Relaxed structures: ZrTi3Si4

The amount of V in ZrTi3Si4 was varied, by putting it in place of one Ti atom (site 3 of 3) in cells of 32 and 16 atoms. In each cell the atoms and the lattice relaxed.

V substituting for Ti (site 3 of 3) in ZrTi3Si4 (Pm), 8.33% V, relaxed in PBE (VASP):
32
Lattice="-5.0103 0 -6.6478 5.1702 0 -6.6611 -5.0902 -7.36 0.0067" pbc="T T T"
Ti -5.585 -7.357 -12.136
Ti -3.066 -5.52 -11.159
Si -0.576 -1.84 -10.354
Si -5.671 -5.513 -10.344
Si -4.248 -7.356 -9.718
Si -4.248 -3.665 -9.696
Zr -1.778 -3.678 -8.807
Zr -1.778 -0.001 -8.807
Zr 3.314 -0.001 -8.806
Ti -4.361 -5.524 -7.811
V -4.347 -1.84 -7.82
Ti 0.736 -1.84 -7.824
Si -6.826 -5.525 -6.85
Si -1.736 -5.515 -6.857
Si -1.741 -1.84 -6.866
Si 3.401 -1.84 -6.877
Si -3.243 -3.665 -6.349
Si 1.866 -3.673 -6.334
Si -3.243 -0.015 -6.349
Si 1.866 -0.007 -6.334
Ti -5.665 -3.683 -5.482
Ti -0.583 -3.669 -5.484
Ti -0.583 -0.011 -5.484
Ti -3.146 -5.52 -4.505
Ti -3.146 -1.84 -4.504
Ti 1.956 -1.84 -4.502
Si -5.751 -5.527 -3.69
Si -0.659 -1.84 -3.687
Si -4.328 -3.684 -3.063
Si 0.762 -0.015 -3.048
Zr -1.856 -3.679 -2.145
Ti -4.441 -5.516 -1.156

V substituting for Ti (site 3 of 3) in ZrTi3Si4 (Pm), 16.7% V, relaxed in PBE (VASP):
16
Lattice="-5.0759 -3.681 0.0137 5.0759 -3.681 -0.0137 -0.0891 -3.681 6.6281" pbc="T T T"
Si -3.31 -3.691 0.31
Si 1.765 -3.671 0.296
Ti -0.662 -7.359 1.165
Ti -0.662 -3.684 1.165
Ti 1.864 -5.521 2.127
Ti -3.223 -5.521 2.154
Si 4.341 -5.521 2.936
Si -0.741 -5.521 2.955
Si 0.676 -7.345 3.59
Si 0.676 -3.698 3.59
Zr -1.933 -7.366 4.493
Zr 3.142 -7.358 4.479
Ti 0.56 -9.202 5.464
V 0.57 -5.521 5.459
Si -1.907 -9.202 6.429
Si -1.869 -5.521 6.413
